Computed properties of Ca3Zr3Sn2C2 (P-4m2)

This crystal was derived from Sr3Zr3Sn2C2 (P-4m2; itself made from Lu3SnC by substitution) by replacing Sr by Ca.

How was it computed?
Structure relaxed by PBEsol in the program GPAW. Relaxed separately: the machine-learned potential PET-MAD-S 1.6.

Computing times, on virtual CPUs of a shared server
Method | k-points | One run
PBEsol (GPAW) | 6×6×3 | 4.1 min on 2 CPUs
PET-MAD-S 1.6 | n/a | under 1 s on 1 CPU
One run is the wall time to compute the 10-atom cell from scratch, at fixed geometry with those k-points, plus any analysis of its bands, orbitals and charges, which differs between methods.

The density of states is a broadened average over interpolated bands, and can be 20% or more from the value at the Fermi level itself. The formation energy's elemental references include diamond-cubic C.

Where are the atoms?
The crystal is tetragonal (P-4m2). Its primitive cell in POSCAR format:
Ca3Zr3Sn2C2
1.0
4.6808 0 0
0 4.6808 0
0 0 9.3664
C Ca Zr Sn
2 3 3 2
Direct
0.5 0.5 0.2642
0.5 0.5 0.7358
0.5 0 0.2457
0.5 0.5 0
0 0.5 0.7543
0 0.5 0.2628
0.5 0 0.7372
0.5 0.5 0.5
0 0 0
0 0 0.5

What does the calculation predict?
Property | PBEsol | PET-MAD-S 1.6
Formation energy (eV/atom) | −0.431 | −0.499
Volume per atom (Å³) | 20.52 | 21.13
Density of states at E_F (states/eV per atom) | 0.51 | n/a

It has no band gap in PBEsol, and the states at the Fermi level are mainly Zr d.

What is known of its stability?
At 0 K, PET-MAD-S 1.6 finds it unstable, with imaginary vibration at the zone centre (down to 117i cm⁻¹).